LaMnSbO6 (P312)

The starting structure is a calculated one, made by putting other elements into a structure from the Materials Project or the Crystallography Open Database and relaxing it with the learned potential PET-OMat.

Method
VASP relaxed the cell in PBEsol, with PBE PAW potentials (O, Mn_pv, Sb, La), a 520 eV cutoff, Gaussian smearing of 0.02 eV, at least 30 steps in each loop of a response to a field. That geometry also served for the hybrid HSE06 (our DFT code).

Computing times, on virtual CPUs of a shared AMD EPYC server
Method | k-points | One run
PBEsol (VASP) | 6×6×5 | not given
mBEEF (VASP) | 6×6×5 | not given
r2SCAN+rVV10 (our DFT code) | 6×6×5 | 46 s on 1 CPU
HSE06 (our DFT code) | 3×3×3 | 51 s on 1 CPU
HISS (our DFT code) | 3×3×3 | 79 s on 1 CPU
HSE06+BSE (VASP) | 5×5×5 | not given
One run is the wall time to compute the 9-atom cell from scratch, at fixed geometry with those k-points, plus any analysis of its bands, orbitals and charges, which differs between methods. The time of a method with +BSE in its name includes its semilocal bands and screening, but not the run whose gap it borrows.

Spin-orbit coupling is left out of the properties listed below, though the crystal holds Sb. The formation energy's elemental references include antiferromagnetic fcc Mn. Bulk LaMnSbO6 was computed with parallel spins. At its relaxed geometry under PBEsol, the lower of two antiparallel starts ends within 15 meV per magnetic atom, so the true order is left open.

Structure
The crystal is trigonal (P312). Its primitive cell in extended XYZ format, in Å:
9
Lattice="-2.5612 4.4361 0 -2.5612 -4.4361 0 0 0 5.1799" pbc="T T T"
O -1.008 -1.621 1.503
O -3.214 -0.062 1.503
O -3.461 -2.753 1.503
O -4.115 -1.621 3.677
O -1.908 -0.062 3.677
O -1.661 -2.753 3.677
Mn -2.561 -1.479 2.59
Sb -2.561 1.479 2.59
La 0 0 0

Properties
Band gap (eV): PBEsol gives 1.48, HSE06 gives 4.11
Formation energy (eV/atom): PBEsol gives −2.273
Spin moment per atom (μB): PBEsol gives 0.33, HSE06 gives 0.33
Volume per atom (Å³): PBEsol gives 13.08

In PBEsol the valence edge is mainly O p and Mn d; the conduction edge is mainly Mn d. PBEsol+DMFT in the program w2dynamics has no result, as its self-consistent loop didn't settle.

Stability
At 0 K, PBEsol finds no imaginary vibration at the zone centre.